Relaxed structures: Na4ZrCO6

Biaxial strain was applied to Na4ZrCO6 in the (010) plane. Positive strain is tensile. Indices refer to the conventional cell of the ordered crystal (C2). The atoms and the rest of the lattice relaxed, so that the only stress is the imposed one.

Na4ZrCO6 (C2), relaxed in LDA (CP2K):
{"group": "C2", "cell": {"a": 10.656, "b": 5.839, "c": 6.06, "beta": 121.57}, "sites": [["C", "2b", 0, 0.0734, 0.5], ["Na", "4c", 0.144, 0.5442, 0.8346], ["Na", "4c", 0.1745, 0.4397, 0.3623], ["O", "2a", 0, 0.6173, 0], ["O", "2b", 0, 0.2919, 0.5], ["O", "4c", 0.0721, 0.9591, 0.7155], ["O", "4c", 0.1837, 0.0906, 0.2536], ["Zr", "2a", 0, 0.9503, 0]]}

Na4ZrCO6 (C2), -1.5% biaxial strain in the (010) plane, relaxed in PBE (VASP):
{"group": "C2", "cell": {"a": 10.971, "b": 6.128, "c": 6.21, "beta": 123.2}, "sites": [["C", "2b", 0, 0.0731, 0.5], ["Na", "4c", 0.1439, 0.5572, 0.8296], ["Na", "4c", 0.1746, 0.429, 0.3586], ["O", "2a", 0, 0.6251, 0], ["O", "2b", 0, 0.2832, 0.5], ["O", "4c", 0.0707, 0.9623, 0.7163], ["O", "4c", 0.1839, 0.087, 0.2549], ["Zr", "2a", 0, 0.9476, 0]]}

Na4ZrCO6 (C2), -1.5% biaxial strain in the (010) plane, relaxed in LDA (CP2K):
{"group": "C2", "cell": {"a": 10.472, "b": 5.958, "c": 5.958, "beta": 121.31}, "sites": [["C", "2b", 0, 0.0756, 0.5], ["Na", "4c", 0.1423, 0.545, 0.8268], ["Na", "4c", 0.1807, 0.4372, 0.3538], ["O", "2a", 0, 0.6204, 0], ["O", "2b", 0, 0.2891, 0.5], ["O", "4c", 0.0791, 0.9628, 0.7173], ["O", "4c", 0.1829, 0.0888, 0.2601], ["Zr", "2a", 0, 0.9475, 0]]}

Na4ZrCO6 (C2), +1.5% biaxial strain in the (010) plane, relaxed in PBE (VASP):
{"group": "C2", "cell": {"a": 11.305, "b": 5.91, "c": 6.399, "beta": 123.2}, "sites": [["C", "2b", 0, 0.0688, 0.5], ["Na", "4c", 0.1426, 0.5553, 0.8303], ["Na", "4c", 0.1709, 0.4361, 0.369], ["O", "2a", 0, 0.6197, 0], ["O", "2b", 0, 0.2874, 0.5], ["O", "4c", 0.0562, 0.9546, 0.7087], ["O", "4c", 0.1842, 0.0898, 0.2429], ["Zr", "2a", 0, 0.9525, 0]]}

Na4ZrCO6 (C2), +1.5% biaxial strain in the (010) plane, relaxed in LDA (CP2K):
{"group": "C2", "cell": {"a": 10.791, "b": 5.712, "c": 6.139, "beta": 121.31}, "sites": [["C", "2b", 0, 0.0703, 0.5], ["Na", "4c", 0.1435, 0.5428, 0.8354], ["Na", "4c", 0.1733, 0.4458, 0.3676], ["O", "2a", 0, 0.6135, 0], ["O", "2b", 0, 0.294, 0.5], ["O", "4c", 0.0661, 0.954, 0.7124], ["O", "4c", 0.1838, 0.0919, 0.2479], ["Zr", "2a", 0, 0.953, 0]]}

Na4ZrCO6 (C2), +3% biaxial strain in the (010) plane, relaxed in PBE (VASP):
{"group": "C2", "cell": {"a": 11.472, "b": 5.797, "c": 6.494, "beta": 123.2}, "sites": [["C", "2b", 0, 0.0666, 0.5], ["Na", "4c", 0.1419, 0.5537, 0.8307], ["Na", "4c", 0.1694, 0.4402, 0.3732], ["O", "2a", 0, 0.6169, 0], ["O", "2b", 0, 0.2898, 0.5], ["O", "4c", 0.0484, 0.9505, 0.7038], ["O", "4c", 0.1842, 0.0914, 0.2366], ["Zr", "2a", 0, 0.9552, 0]]}

Na4ZrCO6 (C2), +3% biaxial strain in the (010) plane, relaxed in LDA (CP2K):
{"group": "C2", "cell": {"a": 10.95, "b": 5.548, "c": 6.23, "beta": 121.31}, "sites": [["C", "2b", 0, 0.0675, 0.5], ["Na", "4c", 0.1465, 0.5347, 0.8462], ["Na", "4c", 0.1673, 0.4529, 0.376], ["O", "2a", 0, 0.6094, 0], ["O", "2b", 0, 0.2984, 0.5], ["O", "4c", 0.0583, 0.9485, 0.709], ["O", "4c", 0.1844, 0.0973, 0.2398], ["Zr", "2a", 0, 0.9579, 0]]}

Na4ZrCO6 (C2), +3% biaxial strain in the (010) plane, other dimensions held, relaxed in PBE (VASP):
{"group": "C2", "cell": {"a": 11.472, "b": 6.02, "c": 6.494, "beta": 123.2}, "sites": [["C", "2b", 0, 0.0684, 0.5], ["Na", "4c", 0.14, 0.5623, 0.8222], ["Na", "4c", 0.1711, 0.4311, 0.368], ["O", "2a", 0, 0.6245, 0], ["O", "2b", 0, 0.2835, 0.5], ["O", "4c", 0.0504, 0.9558, 0.7045], ["O", "4c", 0.1829, 0.0866, 0.2392], ["Zr", "2a", 0, 0.9519, 0]]}

Na4ZrCO6 (C2), +3% biaxial strain in the (010) plane, other dimensions held, relaxed in LDA (CP2K):
{"group": "C2", "cell": {"a": 10.95, "b": 5.844, "c": 6.23, "beta": 121.31}, "sites": [["C", "2b", 0, 0.0709, 0.5], ["Na", "4c", 0.1407, 0.5491, 0.8279], ["Na", "4c", 0.1734, 0.4395, 0.3672], ["O", "2a", 0, 0.6191, 0], ["O", "2b", 0, 0.2901, 0.5], ["O", "4c", 0.0604, 0.9567, 0.7093], ["O", "4c", 0.1826, 0.0884, 0.2446], ["Zr", "2a", 0, 0.9523, 0]]}
